Relaxed structures: ReRu3

In ReRu3, one Re atom in 6 was replaced by Mo or Cd. All runs used one cell of 24 atoms, in which the atoms and the lattice relaxed.

ReRu3 (P63/mmc), relaxed in PBE (Quantum ESPRESSO):
{"group": "P6_3/mmc", "cell": {"a": 5.472, "c": 4.326}, "sites": [["Re", "2c", "1/3", "2/3", 0.25], ["Ru", "6h", 0.1675, 0.335, 0.75]]}

Mo substituting for Re in ReRu3 (P63/mmc), 1 in 6, relaxed in PBE (Quantum ESPRESSO):
{"group": "R32", "cell": {"a": 9.487, "c": 12.987}, "sites": [["Mo", "3a", 0, 0, 0], ["Re", "6c", 0, 0, 0.3329], ["Re", "9e", 0, 0.6663, 0.5], ["Ru", "9d", 0, 0.5009, 0], ["Ru", "9e", 0, 0.1657, 0.5], ["Ru", "18f", 0.0002, 0.1665, 0.1672], ["Ru", "18f", 0.001, 0.5014, 0.3332]]}

Cd substituting for Re in ReRu3 (P63/mmc), 1 in 6, relaxed in PBE (Quantum ESPRESSO):
{"group": "R32", "cell": {"a": 9.511, "c": 13.052}, "sites": [["Cd", "3b", 0, 0, 0.5], ["Re", "6c", 0, 0, 0.1661], ["Re", "9d", 0, 0.6659, 0], ["Ru", "9d", 0, 0.1649, 0], ["Ru", "9e", 0, 0.4997, 0.5], ["Ru", "18f", 0.0009, 0.1682, 0.6713], ["Ru", "18f", 0.0064, 0.5035, 0.8329]]}
